Relaxed structures: SiSn

The crystal structure of SiSn was changed from P2/c to wurtzite, NiAs type or CsCl type. The composition was held, and the atoms and the lattice relaxed within each structure's symmetry.

SiSn (P2/c), unstable to distortion according to a learned potential, relaxed in PBE (Quantum ESPRESSO):
{"group": "P2/c", "cell": {"a": 3.108, "b": 7.911, "c": 3.884, "beta": 112.33}, "sites": [["Si", "2e", 0, 0.0911, 0.25], ["Sn", "2f", 0.5, 0.3418, 0.75]]}

SiSn (P63mc), relaxed in PBE (Quantum ESPRESSO):
{"group": "P6_3mc", "cell": {"a": 4.272, "c": 7.031}, "sites": [["Si", "2b", "1/3", "2/3", 0.3752], ["Sn", "2b", "1/3", "2/3", 0.0008]]}

SiSn (P63/mmc), relaxed in PBE (Quantum ESPRESSO):
{"group": "P6_3/mmc", "cell": {"a": 3.844, "c": 7.116}, "sites": [["Si", "2c", "1/3", "2/3", 0.25], ["Sn", "2a", 0, 0, 0]]}

SiSn (Pm-3m), unstable to distortion according to a learned potential, relaxed in PBE (Quantum ESPRESSO):
{"group": "Pm-3m", "cell": {"a": 3.489}, "sites": [["Si", "1b", 0.5, 0.5, 0.5], ["Sn", "1a", 0, 0, 0]]}
